Relaxed structures: Ca7Pd2Au2

Films of Ca7Pd2Au2 with (010) faces were cut to different thicknesses. Each has the bulk's composition, and bare surfaces. Indices refer to the conventional cell of the ordered crystal (Imm2). The in-plane lattice was held at the bulk's, and all atoms relaxed.

Ca7Pd2Au2 (Imm2), relaxed in PBEsol:
{"group": "Imm2", "cell": {"a": 4.107, "b": 15.242, "c": 9.416}, "sites": [["Au", "2a", 0, 0, 0.2652], ["Au", "2b", 0, 0.5, 0.3288], ["Ca", "2b", 0, 0.5, 0.0014], ["Ca", "4d", 0, 0.1376, 0.7599], ["Ca", "4d", 0, 0.1849, 0.3822], ["Ca", "4d", 0, 0.384, 0.5922], ["Pd", "4d", 0, 0.2631, 0.0836]]}

The (010) surface of Ca7Pd2Au2 (Imm2), 7.6 Å film, relaxed in r2SCAN:
11
Lattice="4.1603 0 0 0 9.5131 0 0 0 20.2229" pbc="T T F"
Ca 0 5.815 7.057
Pd 2.08 3.985 7.447
Ca 0 2.159 8.003
Ca 2.08 8.604 8.433
Au 2.08 1.633 10.111
Ca 2.08 4.924 10.111
Au 0 7.197 10.111
Ca 2.08 8.604 11.79
Ca 0 2.159 12.22
Pd 2.08 3.985 12.776
Ca 0 5.815 13.166

The (010) surface of Ca7Pd2Au2 (Imm2), 7.6 Å film, relaxed in PBEsol:
11
Lattice="4.1071 0 0 0 9.416 0 0 0 20.2229" pbc="T T F"
Ca 0 5.763 7.102
Pd 2.054 3.941 7.471
Ca 0 2.128 8.012
Ca 2.054 8.52 8.448
Au 2.054 1.626 10.111
Ca 2.054 4.859 10.111
Au 0 7.128 10.111
Ca 2.054 8.52 11.775
Ca 0 2.128 12.211
Pd 2.054 3.941 12.752
Ca 0 5.763 13.12

The (010) surface of Ca7Pd2Au2 (Imm2), 15.2 Å film, relaxed in r2SCAN:
22
Lattice="4.1603 0 0 0 9.5131 0 0 0 27.844" pbc="T T F"
Ca 0 5.791 6.966
Pd 2.08 3.955 7.293
Ca 0 2.133 7.922
Ca 2.08 8.544 8.491
Au 2.08 1.642 10.017
Ca 2.08 4.809 9.977
Au 0 7.042 10.024
Ca 2.08 8.704 11.928
Ca 0 2.312 12.148
Ca 0 5.928 12.881
Pd 2.08 4.018 13.692
Pd 0 8.774 14.152
Ca 2.08 1.172 14.963
Ca 2.08 7.069 15.696
Ca 0 3.947 15.916
Au 2.08 2.286 17.82
Au 0 6.398 17.827
Ca 0 0.052 17.867
Ca 0 3.787 19.353
Ca 2.08 6.89 19.922
Pd 0 8.711 20.551
Ca 2.08 1.034 20.878

The (010) surface of Ca7Pd2Au2 (Imm2), 15.2 Å film, relaxed in PBEsol:
22
Lattice="4.1071 0 0 0 9.416 0 0 0 27.844" pbc="T T F"
Ca 0 5.736 7.086
Pd 2.054 3.912 7.418
Ca 0 2.088 7.96
Ca 2.054 8.46 8.536
Au 2.054 1.631 10.048
Ca 2.054 4.75 10.069
Au 0 6.984 10.069
Ca 2.054 8.619 11.942
Ca 0 2.286 12.176
Ca 0 5.879 12.905
Pd 2.054 3.974 13.682
Pd 0 8.682 14.162
Ca 2.054 1.171 14.939
Ca 2.054 6.994 15.668
Ca 0 3.911 15.902
Ca 0 0.042 17.775
Au 2.054 2.276 17.775
Au 0 6.339 17.796
Ca 0 3.752 19.308
Ca 2.054 6.796 19.884
Pd 0 8.62 20.426
Ca 2.054 1.028 20.758

The (010) surface of Ca7Pd2Au2 (Imm2), 22.9 Å film, relaxed in r2SCAN:
33
Lattice="4.1603 0 0 0 9.5131 0 0 0 35.465" pbc="T T F"
Ca 0 5.773 6.927
Pd 2.08 3.939 7.249
Ca 0 2.114 7.882
Ca 2.08 8.526 8.449
Ca 2.08 4.793 9.932
Au 2.08 1.619 9.986
Au 0 7.025 9.993
Ca 2.08 8.676 11.878
Ca 0 2.308 12.106
Ca 0 5.891 12.85
Pd 2.08 4 13.703
Pd 0 8.764 14.121
Ca 2.08 1.167 14.887
Ca 2.08 7.066 15.619
Ca 0 3.923 15.945
Ca 0 0.023 17.732
Au 2.08 2.269 17.732
Au 0 6.418 17.732
Ca 0 3.923 19.52
Ca 2.08 7.066 19.846
Ca 2.08 1.167 20.578
Pd 0 8.764 21.344
Pd 2.08 4 21.762
Ca 0 5.891 22.615
Ca 0 2.308 23.359
Ca 2.08 8.676 23.587
Au 2.08 1.619 25.479
Ca 2.08 4.793 25.533
Au 0 7.025 25.472
Ca 2.08 8.526 27.016
Ca 0 2.114 27.583
Pd 2.08 3.939 28.216
Ca 0 5.773 28.538

The (010) surface of Ca7Pd2Au2 (Imm2), 22.9 Å film, relaxed in PBEsol:
33
Lattice="4.1071 0 0 0 9.416 0 0 0 35.465" pbc="T T F"
Ca 0 5.714 7.101
Pd 2.054 3.891 7.447
Ca 0 2.063 7.962
Ca 2.054 8.442 8.538
Au 2.054 1.615 10.058
Ca 2.054 4.738 10.089
Au 0 6.974 10.087
Ca 2.054 8.597 11.938
Ca 0 2.277 12.183
Ca 0 5.85 12.922
Pd 2.054 3.953 13.725
Pd 0 8.671 14.168
Ca 2.054 1.157 14.925
Ca 2.054 6.991 15.641
Ca 0 3.881 15.961
Ca 0 0.013 17.732
Au 2.054 2.258 17.732
Au 0 6.348 17.732
Ca 0 3.881 19.504
Ca 2.054 6.991 19.824
Ca 2.054 1.157 20.54
Pd 0 8.671 21.297
Pd 2.054 3.953 21.74
Ca 0 5.85 22.543
Ca 0 2.277 23.282
Ca 2.054 8.597 23.527
Au 2.054 1.615 25.407
Ca 2.054 4.738 25.376
Au 0 6.974 25.378
Ca 2.054 8.442 26.927
Ca 0 2.063 27.503
Pd 2.054 3.891 28.018
Ca 0 5.714 28.364
